Hf2S2SeTe (P21/m)

Hf2S2SeTe was built from Pt2S2SeTe (P21/m; itself made from PtSe2 by substitution) by replacing Pt by Hf.

How was it computed?
Structure relaxed by PBEsol in the program VASP. Relaxed separately: the machine-learned potential PET-OMat-S.

Computing times, on virtual CPUs of a shared Intel Xeon server
Method | k-points | One run
PBEsol (VASP) | 6×9×3 | 4 min on 2 CPUs
PET-OMat-S | n/a | under 1 s on 1 CPU
One run is the wall time to compute the 12-atom cell from scratch, at fixed geometry with those k-points, plus any analysis of its bands, orbitals and charges, which differs between methods.

The cell's proportions changed by 32% as it relaxed. The formation energy's elemental references include the S8 molecule. Optical values are for the mean permittivity over polarisations, from direct transitions, broadened by 0.1 eV or more, and lack excitons, local fields and phonons. They have a k-mesh of their own (8×12×4), which can leave them a few per cent off. Free electrons have Gaussian fillings of 0.2 eV here, and an assumed damping of 0.1 eV. In tests on known metals, the reflectance of orange or red light was typically 5 points off, but up to 30 in coloured ones such as copper and gold. In tests on known crystals, the index and extinction at 193 nm were typically 0.1 off, and at times 0.6.

What does the calculation predict?
Property | PBEsol | PET-OMat-S
Formation energy (eV/atom) | −1.333 | −1.341
Volume per atom (Å³) | 25.64 | 32.29
Reflectance at 589 nm (%) | 44.5 | n/a
Refractive index at 589 nm | 2.94 | n/a
Extinction coefficient at 193 nm | 2.05 | n/a

It has no band gap in PBEsol. r2SCAN in the program VASP has no result, as it relaxes the parent to another structure. r2SCAN in the program GPAW has no result, as it relaxes the parent to another structure.

What is known of its stability?
At 0 K, PET-OMat-S finds almost no stiffness against one strain.

Where are the atoms?
Monoclinic, P21/m (No. 11), with a = 6.567 Å, b = 3.683 Å, c = 12.766 Å, β = 94.7°
S 2e (0.216, 3/4, 0.3066), 2e (0.787, 1/4, 0.2014)
Se 2e (0.246, 1/4, 0.5511)
Te 2e (0.280, 1/4, 0.0511)
Hf 2e (0.001, 1/4, 0.3754), 2e (0.001, 1/4, 0.8649)